Relaxed structures: ZrRhAs

The amount of Cu in ZrRhAs was varied, by putting it in place of one Rh atom in cells of 24 and 12 atoms. In each cell the atoms and the lattice relaxed.

ZrRhAs (Pnma), relaxed in PBEsol:
{"group": "Pnma", "cell": {"a": 6.584, "b": 3.903, "c": 7.537}, "sites": [["As", "4c", 0.2426, 0.75, 0.6216], ["Rh", "4c", 0.1415, 0.25, 0.4376], ["Zr", "4c", 0.0277, 0.25, 0.8161]]}

ZrRhAs (Pnma), relaxed in HSE06:
{"group": "Pnma", "cell": {"a": 6.625, "b": 3.91, "c": 7.534}, "sites": [["As", "4c", 0.2439, 0.75, 0.6203], ["Rh", "4c", 0.1415, 0.25, 0.4365], ["Zr", "4c", 0.027, 0.25, 0.8146]]}

ZrRhAs (Pnma), relaxed in HISS:
{"group": "Pnma", "cell": {"a": 6.611, "b": 3.896, "c": 7.512}, "sites": [["As", "4c", 0.2445, 0.75, 0.6202], ["Rh", "4c", 0.1419, 0.25, 0.4361], ["Zr", "4c", 0.0272, 0.25, 0.8141]]}

Cu substituting for Rh in ZrRhAs (Pnma), 12.5% Cu, relaxed in r2SCAN:
24
Lattice="-6.6337 3.9285 0.0102 6.6337 3.9285 -0.0102 0.0117 -3.9285 -7.586" pbc="T T T"
Cu -2.348 0.982 -7.127
Rh 4.269 0.982 -7.104
As 1.694 0.982 -6.68
As -4.897 0.982 -6.643
Zr -0.169 -1.003 -6.171
Zr -0.169 2.967 -6.171
Zr -3.506 2.948 -5.18
Zr 3.128 2.945 -5.19
As -1.601 0.982 -4.757
As 5.025 0.982 -4.712
Rh 0.964 0.982 -4.272
Rh 0.936 4.911 -4.258
Rh -0.937 -0.976 -3.311
Rh -0.937 2.94 -3.311
As -5.015 2.942 -2.86
As 1.619 2.951 -2.87
Zr -3.117 0.982 -2.396
Zr 3.505 0.982 -2.435
Zr 0.202 0.982 -1.4
Zr 0.165 4.911 -1.409
As 4.917 2.932 -0.924
As -1.717 2.961 -0.914
Rh 2.381 2.938 -0.474
Rh -4.253 2.954 -0.464

Cu substituting for Rh in ZrRhAs (Pnma), 12.5% Cu, relaxed in PBEsol:
24
Lattice="-6.5687 3.9026 0.0078 6.5687 3.9026 -0.0078 0.0089 -3.9026 -7.5369" pbc="T T T"
Cu -2.323 0.976 -7.084
Rh 4.222 0.976 -7.065
As -4.848 0.976 -6.597
As 1.686 0.976 -6.626
Zr -0.17 -0.993 -6.142
Zr -0.17 2.944 -6.142
Zr 3.097 2.932 -5.151
Zr -3.471 2.922 -5.144
As -1.576 0.976 -4.722
As 4.977 0.976 -4.688
Rh 0.953 0.976 -4.235
Rh 0.923 4.878 -4.224
Rh -0.928 -0.972 -3.299
Rh -0.928 2.923 -3.299
As -4.973 2.922 -2.839
As 1.596 2.932 -2.846
Zr -3.089 0.976 -2.389
Zr 3.47 0.976 -2.422
Zr 0.199 0.976 -1.383
Zr 0.162 4.878 -1.388
As -1.707 2.939 -0.917
As 4.862 2.915 -0.925
Rh -4.213 2.934 -0.455
Rh 2.355 2.92 -0.463

Cu substituting for Rh in ZrRhAs (Pnma), 12.5% Cu, relaxed in HSE06:
24
Lattice="-6.6095 3.9115 0.0112 6.6095 3.9115 -0.0112 0.0129 -3.9115 -7.5428" pbc="T T T"
Cu -2.329 0.978 -7.085
Rh 4.244 0.978 -7.06
As -4.881 0.978 -6.607
As 1.68 0.978 -6.644
Zr -0.162 -1.004 -6.133
Zr -0.162 2.959 -6.133
Zr -3.49 2.934 -5.152
Zr 3.119 2.933 -5.163
As -1.59 0.978 -4.717
As 5.004 0.978 -4.684
Rh 0.963 0.978 -4.247
Rh 0.934 4.889 -4.235
Rh -0.929 -0.976 -3.294
Rh -0.929 2.932 -3.294
As 1.615 2.938 -2.857
As -4.994 2.929 -2.845
Zr -3.113 0.978 -2.374
Zr 3.49 0.978 -2.418
Zr 0.199 0.978 -1.397
Zr 0.161 4.889 -1.408
As -1.708 2.941 -0.912
As 4.902 2.926 -0.924
Rh -4.239 2.939 -0.46
Rh 2.37 2.929 -0.471

Cu substituting for Rh in ZrRhAs (Pnma), 12.5% Cu, relaxed in HISS:
24
Lattice="-6.5938 3.8991 0.0118 6.5938 3.8991 -0.0118 0.0136 -3.8991 -7.5216" pbc="T T T"
Cu -2.324 0.975 -7.064
Rh 4.24 0.975 -7.036
As -4.87 0.975 -6.589
As 1.672 0.975 -6.628
Zr -0.161 -1.001 -6.111
Zr -0.161 2.951 -6.111
Zr 3.112 2.919 -5.15
Zr -3.482 2.929 -5.138
As -1.592 0.975 -4.708
As 4.99 0.975 -4.669
Rh 0.962 0.975 -4.238
Rh 0.936 4.874 -4.227
Rh -0.927 -0.972 -3.281
Rh -0.927 2.922 -3.281
As -4.977 2.92 -2.838
As 1.616 2.929 -2.85
Zr -3.105 0.975 -2.363
Zr 3.482 0.975 -2.409
Zr 0.198 0.975 -1.397
Zr 0.162 4.874 -1.41
As -1.701 2.933 -0.907
As 4.893 2.916 -0.919
Rh -4.233 2.929 -0.462
Rh 2.361 2.919 -0.473

Cu substituting for Rh in ZrRhAs (Pnma), 25% Cu, relaxed in r2SCAN:
12
Lattice="0 -3.9233 0 -6.6165 0 -0.0057 -0.0066 0 -7.602" pbc="T T T"
Cu -2.328 -2.942 -7.12
As -4.868 -2.942 -6.673
Zr -0.165 -0.981 -6.184
Zr -3.519 -0.981 -5.183
As -1.587 -2.942 -4.769
Rh -5.658 -2.942 -4.25
Rh -0.955 -0.981 -3.312
As -5.02 -0.981 -2.884
Zr -3.114 -2.942 -2.459
Zr -6.45 -2.942 -1.397
As -1.767 -0.981 -0.903
Rh -4.307 -0.981 -0.513

Cu substituting for Rh in ZrRhAs (Pnma), 25% Cu, relaxed in PBEsol:
12
Lattice="0 -3.9014 0 -6.5534 0 0.0022 0.0024 0 -7.5412" pbc="T T T"
Cu -2.311 -2.926 -7.07
As -4.824 -2.926 -6.61
Zr -0.161 -0.975 -6.141
Zr -3.479 -0.975 -5.133
As -1.567 -2.926 -4.727
Rh -5.604 -2.926 -4.211
Rh -0.938 -0.975 -3.302
As -4.971 -0.975 -2.844
Zr -3.082 -2.926 -2.433
Zr -6.384 -2.926 -1.377
As -1.741 -0.975 -0.908
Rh -4.243 -0.975 -0.478

Cu substituting for Rh in ZrRhAs (Pnma), 25% Cu, relaxed in HSE06:
12
Lattice="0 -3.9071 0 -6.5944 0 -0.0038 -0.0044 0 -7.5708" pbc="T T T"
Cu -2.318 -2.93 -7.084
As -4.85 -2.93 -6.645
Zr -0.153 -0.977 -6.154
Zr -3.508 -0.977 -5.159
As -1.577 -2.93 -4.738
Rh -5.638 -2.93 -4.225
Rh -0.945 -0.977 -3.299
As -5 -0.977 -2.876
Zr -3.108 -2.93 -2.444
Zr -6.432 -2.93 -1.394
As -1.76 -0.977 -0.91
Rh -4.303 -0.977 -0.519

Cu substituting for Rh in ZrRhAs (Pnma), 25% Cu, relaxed in HISS:
12
Lattice="0 -3.8946 0 -6.5825 0 -0.0082 -0.0095 0 -7.549" pbc="T T T"
Cu -2.312 -2.921 -7.064
As -4.843 -2.921 -6.628
Zr -0.155 -0.974 -6.133
Zr -3.504 -0.974 -5.152
As -1.578 -2.921 -4.729
Rh -5.625 -2.921 -4.215
Rh -0.95 -0.974 -3.282
As -4.99 -0.974 -2.874
Zr -3.105 -2.921 -2.438
Zr -6.422 -2.921 -1.396
As -1.761 -0.974 -0.902
Rh -4.306 -0.974 -0.529
